Relaxed structures: Bi2Se3

In Bi2Se3, one Bi atom in 14 was replaced by Ca, Ga or Sr. All runs used one cell of 35 atoms, in which the atoms and the lattice relaxed.

Bi2Se3 (R-3m), relaxed in r2SCAN+D3(BJ):
{"group": "R-3m", "cell": {"a": 4.142, "c": 29.397}, "sites": [["Bi", "6c", 0, 0, 0.3991], ["Se", "3a", 0, 0, 0], ["Se", "6c", 0, 0, 0.2148]]}

Bi2Se3 (R-3m), relaxed in r2SCAN+D3(BJ)-ATM:
{"group": "R-3m", "cell": {"a": 4.147, "c": 29.558}, "sites": [["Bi", "6c", 0, 0, 0.3988], ["Se", "3a", 0, 0, 0], ["Se", "6c", 0, 0, 0.2155]]}

Ca substituting for Bi in Bi2Se3 (R-3m), 1 in 14, relaxed in r2SCAN+D3(BJ):
{"group": "R3", "cell": {"a": 10.939, "c": 29.192}, "sites": [["Bi", "3a", 0, 0, 0.314], ["Bi", "9b", 0.0459, 0.8059, 0.7813], ["Bi", "9b", 0.048, 0.8092, 0.9814], ["Bi", "9b", 0.1427, 0.4295, 0.3154], ["Bi", "9b", 0.1447, 0.4257, 0.1151], ["Ca", "3a", 0, 0, 0.1095], ["Se", "3a", 0, 0, 0.5008], ["Se", "3a", 0, 0, 0.7125], ["Se", "3a", 0, 0, 0.9278], ["Se", "9b", 0.0455, 0.8085, 0.3803], ["Se", "9b", 0.0469, 0.8053, 0.1659], ["Se", "9b", 0.0479, 0.8103, 0.5954], ["Se", "9b", 0.14, 0.4295, 0.5009], ["Se", "9b", 0.1434, 0.4281, 0.9278], ["Se", "9b", 0.1445, 0.4298, 0.7149]]}

Ca substituting for Bi in Bi2Se3 (R-3m), 1 in 14, relaxed in rVV10:
{"group": "R3", "cell": {"a": 11.174, "c": 29.018}, "sites": [["Bi", "3a", 0, 0, 0.4559], ["Bi", "9b", 0.0467, 0.8061, 0.9257], ["Bi", "9b", 0.0481, 0.8089, 0.1227], ["Bi", "9b", 0.1426, 0.4297, 0.457], ["Bi", "9b", 0.1442, 0.4256, 0.2593], ["Ca", "3a", 0, 0, 0.2527], ["Se", "3a", 0, 0, 0.0682], ["Se", "3a", 0, 0, 0.6463], ["Se", "3a", 0, 0, 0.8559], ["Se", "9b", 0.0463, 0.8087, 0.5234], ["Se", "9b", 0.0466, 0.8088, 0.3111], ["Se", "9b", 0.0473, 0.8101, 0.7355], ["Se", "9b", 0.1406, 0.4287, 0.6464], ["Se", "9b", 0.1432, 0.4291, 0.068], ["Se", "9b", 0.145, 0.4306, 0.8579]]}

Ca substituting for Bi in Bi2Se3 (R-3m), 1 in 14, relaxed in r2SCAN+D3(BJ)-ATM:
{"group": "R3", "cell": {"a": 10.953, "c": 29.326}, "sites": [["Bi", "3a", 0, 0, 0.3142], ["Bi", "9b", 0.0458, 0.8058, 0.7811], ["Bi", "9b", 0.048, 0.8091, 0.9817], ["Bi", "9b", 0.1426, 0.4296, 0.3157], ["Bi", "9b", 0.1448, 0.4258, 0.1148], ["Ca", "3a", 0, 0, 0.1094], ["Se", "3a", 0, 0, 0.5002], ["Se", "3a", 0, 0, 0.7124], ["Se", "3a", 0, 0, 0.9283], ["Se", "9b", 0.0453, 0.8083, 0.3803], ["Se", "9b", 0.047, 0.8049, 0.1654], ["Se", "9b", 0.0479, 0.8103, 0.5959], ["Se", "9b", 0.1399, 0.4295, 0.5004], ["Se", "9b", 0.1434, 0.4279, 0.9283], ["Se", "9b", 0.1444, 0.4297, 0.715]]}

Ga substituting for Bi in Bi2Se3 (R-3m), 1 in 14, relaxed in r2SCAN+D3(BJ):
{"group": "R3", "cell": {"a": 10.93, "c": 29.541}, "sites": [["Bi", "3a", 0, 0, 0.458], ["Bi", "9b", 0.0434, 0.8075, 0.1242], ["Bi", "9b", 0.0581, 0.8163, 0.9201], ["Bi", "9b", 0.1348, 0.4271, 0.4581], ["Bi", "9b", 0.1377, 0.4293, 0.2534], ["Ga", "3a", 0, 0, 0.2915], ["Se", "3a", 0, 0, 0.0714], ["Se", "3a", 0, 0, 0.6397], ["Se", "3a", 0, 0, 0.8582], ["Se", "9b", 0.0465, 0.816, 0.3077], ["Se", "9b", 0.0488, 0.8088, 0.7382], ["Se", "9b", 0.0491, 0.8109, 0.5237], ["Se", "9b", 0.1425, 0.4287, 0.8559], ["Se", "9b", 0.1434, 0.4273, 0.0721], ["Se", "9b", 0.1473, 0.4283, 0.6403]]}

Ga substituting for Bi in Bi2Se3 (R-3m), 1 in 14, relaxed in rVV10:
{"group": "R3", "cell": {"a": 11.156, "c": 29.221}, "sites": [["Bi", "3a", 0, 0, 0.4564], ["Bi", "9b", 0.0439, 0.8078, 0.1226], ["Bi", "9b", 0.057, 0.8156, 0.922], ["Bi", "9b", 0.1351, 0.4274, 0.4567], ["Bi", "9b", 0.1382, 0.429, 0.2553], ["Ga", "3a", 0, 0, 0.2892], ["Se", "3a", 0, 0, 0.068], ["Se", "3a", 0, 0, 0.6434], ["Se", "3a", 0, 0, 0.8581], ["Se", "9b", 0.0465, 0.8162, 0.3106], ["Se", "9b", 0.0468, 0.8077, 0.7349], ["Se", "9b", 0.0495, 0.8108, 0.5236], ["Se", "9b", 0.1426, 0.4267, 0.069], ["Se", "9b", 0.1437, 0.4301, 0.8564], ["Se", "9b", 0.1464, 0.428, 0.644]]}

Ga substituting for Bi in Bi2Se3 (R-3m), 1 in 14, relaxed in r2SCAN+D3(BJ)-ATM:
{"group": "R3", "cell": {"a": 10.943, "c": 29.708}, "sites": [["Bi", "3a", 0, 0, 0.4583], ["Bi", "9b", 0.0433, 0.8074, 0.1244], ["Bi", "9b", 0.0582, 0.8163, 0.9198], ["Bi", "9b", 0.1349, 0.4271, 0.4584], ["Bi", "9b", 0.1376, 0.4294, 0.253], ["Ga", "3a", 0, 0, 0.292], ["Se", "3a", 0, 0, 0.0721], ["Se", "3a", 0, 0, 0.639], ["Se", "3a", 0, 0, 0.8583], ["Se", "9b", 0.0466, 0.8157, 0.3073], ["Se", "9b", 0.0491, 0.8108, 0.5238], ["Se", "9b", 0.0492, 0.809, 0.7388], ["Se", "9b", 0.1422, 0.4282, 0.8557], ["Se", "9b", 0.1436, 0.4275, 0.0727], ["Se", "9b", 0.1474, 0.4283, 0.6396]]}

Sr substituting for Bi in Bi2Se3 (R-3m), 1 in 14, relaxed in r2SCAN+D3(BJ):
{"group": "R3", "cell": {"a": 10.988, "c": 29.252}, "sites": [["Bi", "3a", 0, 0, 0.6863], ["Bi", "9b", 0.0465, 0.2373, 0.3513], ["Bi", "9b", 0.0515, 0.2389, 0.5522], ["Bi", "9b", 0.1387, 0.709, 0.8856], ["Bi", "9b", 0.1425, 0.7144, 0.6852], ["Se", "3a", 0, 0, 0.0717], ["Se", "3a", 0, 0, 0.2882], ["Se", "3a", 0, 0, 0.5001], ["Se", "9b", 0.0413, 0.236, 0.1665], ["Se", "9b", 0.0491, 0.2385, 0.7387], ["Se", "9b", 0.0494, 0.2412, 0.9527], ["Se", "9b", 0.1265, 0.7163, 0.499], ["Se", "9b", 0.1417, 0.7109, 0.2865], ["Se", "9b", 0.145, 0.7168, 0.0709], ["Sr", "3a", 0, 0, 0.8872]]}

Sr substituting for Bi in Bi2Se3 (R-3m), 1 in 14, relaxed in rVV10:
{"group": "R3", "cell": {"a": 11.216, "c": 29.091}, "sites": [["Bi", "3a", 0, 0, 0.5445], ["Bi", "9b", 0.0466, 0.2372, 0.2099], ["Bi", "9b", 0.0515, 0.2394, 0.4078], ["Bi", "9b", 0.1392, 0.7102, 0.7413], ["Bi", "9b", 0.1424, 0.7146, 0.5439], ["Se", "3a", 0, 0, 0.1447], ["Se", "3a", 0, 0, 0.3544], ["Se", "3a", 0, 0, 0.9315], ["Se", "9b", 0.0428, 0.2368, 0.0208], ["Se", "9b", 0.0483, 0.2379, 0.5985], ["Se", "9b", 0.0488, 0.2411, 0.8099], ["Se", "9b", 0.1305, 0.7156, 0.3538], ["Se", "9b", 0.1417, 0.7115, 0.1435], ["Se", "9b", 0.1451, 0.7167, 0.9309], ["Sr", "3a", 0, 0, 0.7445]]}

Sr substituting for Bi in Bi2Se3 (R-3m), 1 in 14, relaxed in r2SCAN+D3(BJ)-ATM:
{"group": "R3", "cell": {"a": 11.002, "c": 29.375}, "sites": [["Bi", "3a", 0, 0, 0.6861], ["Bi", "9b", 0.0463, 0.2372, 0.3511], ["Bi", "9b", 0.0515, 0.2389, 0.5525], ["Bi", "9b", 0.1386, 0.7089, 0.8858], ["Bi", "9b", 0.1425, 0.7144, 0.685], ["Se", "3a", 0, 0, 0.0712], ["Se", "3a", 0, 0, 0.2882], ["Se", "3a", 0, 0, 0.5006], ["Se", "9b", 0.0411, 0.2359, 0.167], ["Se", "9b", 0.0491, 0.2386, 0.7382], ["Se", "9b", 0.0494, 0.2411, 0.9527], ["Se", "9b", 0.1262, 0.7163, 0.4995], ["Se", "9b", 0.1417, 0.7109, 0.2865], ["Se", "9b", 0.1449, 0.7167, 0.0705], ["Sr", "3a", 0, 0, 0.8873]]}
